Relaxed structures: Y3CuSnS7

In Y3CuSnS7, one S atom in 14 (site 1 of 3) was replaced by P, Se or Bi. All runs used one cell of 24 atoms, in which the atoms and the lattice relaxed.

Y3CuSnS7 (P63), relaxed in r2SCAN:
{"group": "P6_3", "cell": {"a": 9.743, "c": 6.25}, "sites": [["Cu", "2a", 0, 0, 0.3864], ["S", "2b", "1/3", "2/3", 0.6837], ["S", "6c", 0.0833, 0.5626, 0.2451], ["S", "6c", 0.1149, 0.2605, 0.9183], ["Sn", "2b", "1/3", "2/3", 0.0648], ["Y", "6c", 0.1507, 0.3601, 0.5003]]}

Y3CuSnS7 (P63), relaxed in PBEsol:
{"group": "P6_3", "cell": {"a": 9.664, "c": 6.07}, "sites": [["Cu", "2a", 0, 0, 0.3975], ["S", "2b", "1/3", "2/3", 0.6697], ["S", "6c", 0.0799, 0.5635, 0.2431], ["S", "6c", 0.1119, 0.262, 0.9283], ["Sn", "2b", "1/3", "2/3", 0.0603], ["Y", "6c", 0.1468, 0.359, 0.4948]]}

Y3CuSnS7 (P63), relaxed in r2SCAN+D3(BJ)-ATM:
{"group": "P6_3", "cell": {"a": 9.7, "c": 6.21}, "sites": [["Cu", "2a", 0, 0, 0.3867], ["S", "2b", "1/3", "2/3", 0.682], ["S", "6c", 0.082, 0.5607, 0.2443], ["S", "6c", 0.1158, 0.2614, 0.9205], ["Sn", "2b", "1/3", "2/3", 0.0643], ["Y", "6c", 0.1523, 0.3603, 0.4996]]}

Y3CuSnS7 (P63), relaxed in PBE0:
{"group": "P6_3", "cell": {"a": 9.722, "c": 6.227}, "sites": [["Cu", "2a", 0, 0, 0.3803], ["S", "2b", "1/3", "2/3", 0.6841], ["S", "6c", 0.0838, 0.5625, 0.2458], ["S", "6c", 0.1164, 0.2628, 0.9193], ["Sn", "2b", "1/3", "2/3", 0.0653], ["Y", "6c", 0.1515, 0.3602, 0.5003]]}

P substituting for S (site 1 of 3) in Y3CuSnS7 (P63), 1 in 14, spin-polarized, relaxed in r2SCAN:
{"group": "P3", "cell": {"a": 9.714, "c": 6.348}, "sites": [["Cu", "1b", "1/3", "2/3", 0.3708], ["Cu", "1b", "1/3", "2/3", 0.8826], ["P", "1a", 0, 0, 0.1854], ["S", "1c", "2/3", "1/3", 0.6929], ["S", "3d", 0.0724, 0.5221, 0.9144], ["S", "3d", 0.1897, 0.7824, 0.4121], ["S", "3d", 0.2506, 0.1042, 0.7481], ["S", "3d", 0.4166, 0.2289, 0.251], ["Sn", "1a", 0, 0, 0.562], ["Sn", "1c", "2/3", "1/3", 0.0703], ["Y", "3d", 0.1238, 0.8198, 0.9979], ["Y", "3d", 0.4859, 0.0294, 0.506]]}

P substituting for S (site 1 of 3) in Y3CuSnS7 (P63), 1 in 14, spin-polarized, relaxed in PBEsol:
{"group": "P3", "cell": {"a": 9.618, "c": 6.184}, "sites": [["Cu", "1b", "1/3", "2/3", 0.386], ["Cu", "1b", "1/3", "2/3", 0.887], ["P", "1a", 0, 0, 0.1728], ["S", "1c", "2/3", "1/3", 0.6801], ["S", "3d", 0.0707, 0.5175, 0.9222], ["S", "3d", 0.1849, 0.7801, 0.4206], ["S", "3d", 0.2539, 0.1031, 0.7476], ["S", "3d", 0.4122, 0.2286, 0.2488], ["Sn", "1a", 0, 0, 0.5577], ["Sn", "1c", "2/3", "1/3", 0.066], ["Y", "3d", 0.1208, 0.8151, 0.9941], ["Y", "3d", 0.4827, 0.0276, 0.5009]]}

P substituting for S (site 1 of 3) in Y3CuSnS7 (P63), 1 in 14, spin-polarized, relaxed in r2SCAN+D3(BJ)-ATM:
{"group": "P3", "cell": {"a": 9.67, "c": 6.307}, "sites": [["Cu", "1a", 0, 0, 0.3703], ["Cu", "1a", 0, 0, 0.8835], ["P", "1c", "2/3", "1/3", 0.184], ["S", "1b", "1/3", "2/3", 0.6911], ["S", "3d", 0.0819, 0.5606, 0.2499], ["S", "3d", 0.1168, 0.2618, 0.9165], ["S", "3d", 0.2602, 0.144, 0.4141], ["S", "3d", 0.5205, 0.0814, 0.7473], ["Sn", "1b", "1/3", "2/3", 0.0696], ["Sn", "1c", "2/3", "1/3", 0.5617], ["Y", "3d", 0.1536, 0.3628, 0.5053], ["Y", "3d", 0.3626, 0.2088, 0.9974]]}

Se substituting for S (site 1 of 3) in Y3CuSnS7 (P63), 1 in 14, relaxed in r2SCAN:
{"group": "P3", "cell": {"a": 9.786, "c": 6.293}, "sites": [["Cu", "1b", "1/3", "2/3", 0.3905], ["Cu", "1b", "1/3", "2/3", 0.8772], ["S", "1c", "2/3", "1/3", 0.6865], ["S", "3d", 0.0738, 0.521, 0.914], ["S", "3d", 0.1887, 0.7816, 0.4157], ["S", "3d", 0.2512, 0.1049, 0.7501], ["S", "3d", 0.4183, 0.2314, 0.2467], ["Se", "1a", 0, 0, 0.1846], ["Sn", "1a", 0, 0, 0.5782], ["Sn", "1c", "2/3", "1/3", 0.0662], ["Y", "3d", 0.1266, 0.8145, 0.9975], ["Y", "3d", 0.4839, 0.0273, 0.4991]]}

Se substituting for S (site 1 of 3) in Y3CuSnS7 (P63), 1 in 14, relaxed in PBEsol:
{"group": "P3", "cell": {"a": 9.714, "c": 6.099}, "sites": [["Cu", "1a", 0, 0, 0.4025], ["Cu", "1a", 0, 0, 0.8909], ["S", "1b", "1/3", "2/3", 0.6712], ["S", "3d", 0.0818, 0.5672, 0.2442], ["S", "3d", 0.1092, 0.2608, 0.9248], ["S", "3d", 0.2608, 0.1506, 0.4262], ["S", "3d", 0.5144, 0.079, 0.7479], ["Se", "1c", "2/3", "1/3", 0.1698], ["Sn", "1b", "1/3", "2/3", 0.0611], ["Sn", "1c", "2/3", "1/3", 0.5738], ["Y", "3d", 0.1443, 0.3593, 0.4933], ["Y", "3d", 0.3534, 0.2122, 0.9913]]}

Se substituting for S (site 1 of 3) in Y3CuSnS7 (P63), 1 in 14, relaxed in r2SCAN+D3(BJ)-ATM:
{"group": "P3", "cell": {"a": 9.747, "c": 6.244}, "sites": [["Cu", "1b", "1/3", "2/3", 0.3924], ["Cu", "1b", "1/3", "2/3", 0.8788], ["S", "1c", "2/3", "1/3", 0.6837], ["S", "3d", 0.0731, 0.5202, 0.9165], ["S", "3d", 0.1878, 0.7814, 0.4182], ["S", "3d", 0.2523, 0.1056, 0.7489], ["S", "3d", 0.4172, 0.2306, 0.2455], ["Se", "1a", 0, 0, 0.1824], ["Sn", "1a", 0, 0, 0.5776], ["Sn", "1c", "2/3", "1/3", 0.0652], ["Y", "3d", 0.1263, 0.8144, 0.9966], ["Y", "3d", 0.4839, 0.0274, 0.4982]]}

Se substituting for S (site 1 of 3) in Y3CuSnS7 (P63), 1 in 14, relaxed in PBE0:
{"group": "P3", "cell": {"a": 9.769, "c": 6.266}, "sites": [["Cu", "1a", 0, 0, 0.3845], ["Cu", "1a", 0, 0, 0.8727], ["S", "1b", "1/3", "2/3", 0.6864], ["S", "3d", 0.0856, 0.5654, 0.2473], ["S", "3d", 0.1147, 0.2616, 0.9149], ["S", "3d", 0.2617, 0.146, 0.4167], ["S", "3d", 0.5203, 0.0828, 0.751], ["Se", "1c", "2/3", "1/3", 0.1845], ["Sn", "1b", "1/3", "2/3", 0.0664], ["Sn", "1c", "2/3", "1/3", 0.5787], ["Y", "3d", 0.1503, 0.3607, 0.499], ["Y", "3d", 0.3546, 0.2069, 0.9975]]}

Se substituting for S (site 1 of 3) in Y3CuSnS7 (P63), 1 in 14, relaxed in HSE06:
{"group": "P3", "cell": {"a": 9.772, "c": 6.268}, "sites": [["Cu", "1b", "1/3", "2/3", 0.384], ["Cu", "1b", "1/3", "2/3", 0.8721], ["S", "1c", "2/3", "1/3", 0.6862], ["S", "3d", 0.0718, 0.5195, 0.9148], ["S", "3d", 0.1872, 0.7822, 0.4166], ["S", "3d", 0.2505, 0.1037, 0.7513], ["S", "3d", 0.419, 0.2325, 0.2475], ["Se", "1a", 0, 0, 0.1842], ["Sn", "1a", 0, 0, 0.5786], ["Sn", "1c", "2/3", "1/3", 0.0664], ["Y", "3d", 0.126, 0.8139, 0.9976], ["Y", "3d", 0.4832, 0.0274, 0.4991]]}

Bi substituting for S (site 1 of 3) in Y3CuSnS7 (P63), 1 in 14, spin-polarized, relaxed in r2SCAN:
{"group": "P3", "cell": {"a": 9.827, "c": 6.522}, "sites": [["Bi", "1a", 0, 0, 0.1989], ["Cu", "1b", "1/3", "2/3", 0.3876], ["Cu", "1b", "1/3", "2/3", 0.8393], ["S", "1c", "2/3", "1/3", 0.7016], ["S", "3d", 0.0746, 0.5297, 0.8937], ["S", "3d", 0.1979, 0.791, 0.4], ["S", "3d", 0.2542, 0.117, 0.7753], ["S", "3d", 0.4197, 0.2221, 0.2582], ["Sn", "1a", 0, 0, 0.6117], ["Sn", "1c", "2/3", "1/3", 0.0746], ["Y", "3d", 0.1481, 0.8244, 0.9875], ["Y", "3d", 0.5002, 0.0301, 0.4981]]}

Bi substituting for S (site 1 of 3) in Y3CuSnS7 (P63), 1 in 14, spin-polarized, relaxed in PBEsol:
{"group": "P3", "cell": {"a": 9.69, "c": 6.419}, "sites": [["Bi", "1a", 0, 0, 0.1948], ["Cu", "1b", "1/3", "2/3", 0.3939], ["Cu", "1b", "1/3", "2/3", 0.8353], ["S", "1c", "2/3", "1/3", 0.6922], ["S", "3d", 0.0724, 0.5242, 0.8972], ["S", "3d", 0.193, 0.7889, 0.405], ["S", "3d", 0.2584, 0.1144, 0.7759], ["S", "3d", 0.4143, 0.2239, 0.2556], ["Sn", "1a", 0, 0, 0.6119], ["Sn", "1c", "2/3", "1/3", 0.0714], ["Y", "3d", 0.1417, 0.8171, 0.9872], ["Y", "3d", 0.4948, 0.0298, 0.4967]]}

Bi substituting for S (site 1 of 3) in Y3CuSnS7 (P63), 1 in 14, spin-polarized, relaxed in r2SCAN+D3(BJ)-ATM:
{"group": "P3", "cell": {"a": 9.776, "c": 6.484}, "sites": [["Bi", "1a", 0, 0, 0.1983], ["Cu", "1b", "1/3", "2/3", 0.3885], ["Cu", "1b", "1/3", "2/3", 0.8389], ["S", "1c", "2/3", "1/3", 0.6998], ["S", "3d", 0.0736, 0.5296, 0.8958], ["S", "3d", 0.1976, 0.7917, 0.402], ["S", "3d", 0.2558, 0.1187, 0.7735], ["S", "3d", 0.4182, 0.2201, 0.2568], ["Sn", "1a", 0, 0, 0.6116], ["Sn", "1c", "2/3", "1/3", 0.0737], ["Y", "3d", 0.1489, 0.8255, 0.9876], ["Y", "3d", 0.5016, 0.0302, 0.4981]]}
